Relaxed structures: Zr2TiNbN4

One point defect at a time was put into Zr2TiNbN4: N vacancy (next to 1 Ti and 5 Zr); Ti vacancy. The perfect cell has 32 atoms. Its lattice was held, and the atoms relaxed.

Zr2TiNbN4 (P4mm), relaxed in r2SCAN:
{"group": "P4mm", "cell": {"a": 3.162, "c": 8.937}, "sites": [["N", "1a", 0, 0, 0.2562], ["N", "1a", 0, 0, 0.7421], ["N", "1b", 0.5, 0.5, 0.5019], ["N", "1b", 0.5, 0.5, 0.9995], ["Nb", "1b", 0.5, 0.5, 0.7398], ["Ti", "1a", 0, 0, 0.5094], ["Zr", "1a", 0, 0, 0.9913], ["Zr", "1b", 0.5, 0.5, 0.2597]]}

Zr2TiNbN4 (P4mm), relaxed in PBEsol:
{"group": "P4mm", "cell": {"a": 3.14, "c": 8.862}, "sites": [["N", "1a", 0, 0, 0.2568], ["N", "1a", 0, 0, 0.7417], ["N", "1b", 0.5, 0.5, 0.5026], ["N", "1b", 0.5, 0.5, 0.9988], ["Nb", "1b", 0.5, 0.5, 0.7414], ["Ti", "1a", 0, 0, 0.5074], ["Zr", "1a", 0, 0, 0.9928], ["Zr", "1b", 0.5, 0.5, 0.2585]]}

Zr2TiNbN4 (P4mm), relaxed in r2SCAN+SOC:
{"group": "P4mm", "cell": {"a": 3.162, "c": 8.937}, "sites": [["N", "1a", 0, 0, 0.502], ["N", "1a", 0, 0, 0.9999], ["N", "1b", 0.5, 0.5, 0.256], ["N", "1b", 0.5, 0.5, 0.7419], ["Nb", "1a", 0, 0, 0.7401], ["Ti", "1b", 0.5, 0.5, 0.5094], ["Zr", "1a", 0, 0, 0.2597], ["Zr", "1b", 0.5, 0.5, 0.991]]}

A neutral N vacancy (next to 1 Ti and 5 Zr) in Zr2TiNbN4 (P4mm), 32-atom cell, relaxed in r2SCAN:
{"group": "I4mm", "cell": {"a": 6.324, "c": 17.874}, "sites": [["N", "2a", 0, 0, 0.1214], ["N", "2a", 0, 0, 0.3771], ["N", "2a", 0, 0, 0.8803], ["N", "4b", 0, 0.5, 0.1213], ["N", "4b", 0, 0.5, 0.3786], ["N", "8c", 0.2492, 0.2492, 0.2519], ["N", "8c", 0.2496, 0.2496, 0.4989], ["Nb", "8c", 0.2496, 0.2496, 0.3802], ["Ti", "2a", 0, 0, 0.4913], ["Ti", "2a", 0, 0, 0.9979], ["Ti", "4b", 0, 0.5, 0.4963], ["Zr", "2a", 0, 0, 0.2521], ["Zr", "2a", 0, 0, 0.7551], ["Zr", "4b", 0, 0.5, 0.2527], ["Zr", "8c", 0.2481, 0.2481, 0.1204]]}

A neutral N vacancy (next to 1 Ti and 5 Zr) in Zr2TiNbN4 (P4mm), 32-atom cell, relaxed in PBEsol:
{"group": "I4mm", "cell": {"a": 6.279, "c": 17.725}, "sites": [["N", "2a", 0, 0, 0.1211], ["N", "2a", 0, 0, 0.3772], ["N", "2a", 0, 0, 0.8804], ["N", "4b", 0, 0.5, 0.1212], ["N", "4b", 0, 0.5, 0.3789], ["N", "8c", 0.2492, 0.2492, 0.4987], ["N", "8c", 0.2499, 0.2499, 0.2517], ["Nb", "8c", 0.2498, 0.2498, 0.3795], ["Ti", "2a", 0, 0, 0.4916], ["Ti", "2a", 0, 0, 0.9983], ["Ti", "4b", 0, 0.5, 0.4972], ["Zr", "2a", 0, 0, 0.2518], ["Zr", "2a", 0, 0, 0.7558], ["Zr", "4b", 0, 0.5, 0.2522], ["Zr", "8c", 0.2473, 0.2473, 0.1208]]}

A neutral N vacancy (next to 1 Ti and 5 Zr) in Zr2TiNbN4 (P4mm), 32-atom cell, relaxed in r2SCAN+SOC:
{"group": "I4mm", "cell": {"a": 6.324, "c": 17.873}, "sites": [["N", "2a", 0, 0, 0.1213], ["N", "2a", 0, 0, 0.377], ["N", "2a", 0, 0, 0.8803], ["N", "4b", 0, 0.5, 0.1213], ["N", "4b", 0, 0.5, 0.3786], ["N", "8c", 0.2492, 0.2492, 0.2519], ["N", "8c", 0.2497, 0.2497, 0.4989], ["Nb", "8c", 0.2495, 0.2495, 0.3803], ["Ti", "2a", 0, 0, 0.4913], ["Ti", "2a", 0, 0, 0.9979], ["Ti", "4b", 0, 0.5, 0.4963], ["Zr", "2a", 0, 0, 0.252], ["Zr", "2a", 0, 0, 0.7551], ["Zr", "4b", 0, 0.5, 0.2527], ["Zr", "8c", 0.2481, 0.2481, 0.1204]]}

A neutral Ti vacancy in Zr2TiNbN4 (P4mm), 32-atom cell, relaxed in r2SCAN:
{"group": "I4mm", "cell": {"a": 6.324, "c": 17.874}, "sites": [["N", "2a", 0, 0, 0.1199], ["N", "2a", 0, 0, 0.3808], ["N", "2a", 0, 0, 0.6296], ["N", "2a", 0, 0, 0.8815], ["N", "4b", 0, 0.5, 0.1213], ["N", "4b", 0, 0.5, 0.379], ["N", "8c", 0.2398, 0.2398, 0.998], ["N", "8c", 0.2493, 0.2493, 0.2501], ["Nb", "8c", 0.2418, 0.2418, 0.3822], ["Ti", "2a", 0, 0, 0.9929], ["Ti", "4b", 0, 0.5, 0.4965], ["Zr", "2a", 0, 0, 0.2519], ["Zr", "2a", 0, 0, 0.7578], ["Zr", "4b", 0, 0.5, 0.2532], ["Zr", "8c", 0.2474, 0.2474, 0.617]]}

A neutral Ti vacancy in Zr2TiNbN4 (P4mm), 32-atom cell, relaxed in PBEsol:
{"group": "I4mm", "cell": {"a": 6.279, "c": 17.725}, "sites": [["N", "2a", 0, 0, 0.1193], ["N", "2a", 0, 0, 0.3806], ["N", "2a", 0, 0, 0.629], ["N", "2a", 0, 0, 0.8815], ["N", "4b", 0, 0.5, 0.1209], ["N", "4b", 0, 0.5, 0.3793], ["N", "8c", 0.241, 0.241, 0.9977], ["N", "8c", 0.2495, 0.2495, 0.2505], ["Nb", "8c", 0.2429, 0.2429, 0.3815], ["Ti", "2a", 0, 0, 0.9944], ["Ti", "4b", 0, 0.5, 0.4971], ["Zr", "2a", 0, 0, 0.2511], ["Zr", "2a", 0, 0, 0.7571], ["Zr", "4b", 0, 0.5, 0.2526], ["Zr", "8c", 0.2475, 0.2475, 0.6179]]}

A neutral Ti vacancy in Zr2TiNbN4 (P4mm), 32-atom cell, relaxed in r2SCAN+SOC:
{"group": "I4mm", "cell": {"a": 6.324, "c": 17.873}, "sites": [["N", "2a", 0, 0, 0.1199], ["N", "2a", 0, 0, 0.3811], ["N", "2a", 0, 0, 0.6296], ["N", "2a", 0, 0, 0.8814], ["N", "4b", 0, 0.5, 0.1212], ["N", "4b", 0, 0.5, 0.379], ["N", "8c", 0.2396, 0.2396, 0.998], ["N", "8c", 0.2493, 0.2493, 0.2501], ["Nb", "8c", 0.2416, 0.2416, 0.3821], ["Ti", "2a", 0, 0, 0.9928], ["Ti", "4b", 0, 0.5, 0.4965], ["Zr", "2a", 0, 0, 0.252], ["Zr", "2a", 0, 0, 0.7578], ["Zr", "4b", 0, 0.5, 0.2532], ["Zr", "8c", 0.2474, 0.2474, 0.617]]}
